Crystal record: Ge2SnS4 (C2/m)

This crystal was built from Ge2SnTe4 (C2/m) by replacing Te by S.

Structure relaxed by PBEsol in our DFT code. Relaxed separately: the machine-learned potential PET-OMAD-S, MS1 (VASP) and the hybrid HSE06 (our DFT code).

Computing times, on virtual CPUs of a shared AMD EPYC server
Method | k-points | One run
PBEsol (our DFT code) | 9×6×9 | 79 s on 1 CPU
MS1 (VASP) | 9×6×9 | not given
HSE06 (our DFT code) | 9×6×9 | 62 s on 8 CPUs
PET-OMAD-S | n/a | under 1 s on 1 CPU
One run is the wall time to compute the 7-atom cell from scratch, at fixed geometry with those k-points, plus any analysis of its bands, orbitals and charges, which differs between methods.

The formation energy's elemental references include the S8 molecule. MS1 is a meta-GGA “made simple”, with one fitted parameter. MS1 typically makes a semiconductor's gap 0.6 eV too narrow.

The crystal is monoclinic, C2/m (No. 12), with a = 14.285 Å, b = 3.690 Å, c = 6.439 Å, β = 116.2°. Its sites are Ge 4i (0.2625, 0, 0.240); Sn 2a (0, 0, 0); S 4i (0.1355, 0, 0.814), 4i (0.6168, 0, 0.273). Sn has 6 S at 2.59 to 2.69 Å; Ge has 6 S at 2.47 to 2.86 Å.

At 0 K, PBEsol finds no imaginary vibration at the zone centre.

Band gap (eV): PBEsol gives 0.00, MS1 gives 0.13
Formation energy (eV/atom): PBEsol gives −0.315, PET-OMAD-S gives −0.312, MS1 gives −0.210, HSE06 gives −0.239
Volume per atom (Å³): PBEsol gives 21.76, PET-OMAD-S gives 21.47, MS1 gives 22.80, HSE06 gives 22.81
Bulk modulus (GPa): PBEsol gives 38, PET-OMAD-S gives 45
Shear modulus (GPa): PBEsol gives 15, PET-OMAD-S gives 25
Debye temperature from elasticity (K): PBEsol gives 221, PET-OMAD-S gives 287

It has no band gap in PBEsol. r2SCAN in our DFT code has no result, as it relaxes the crystal to another structure.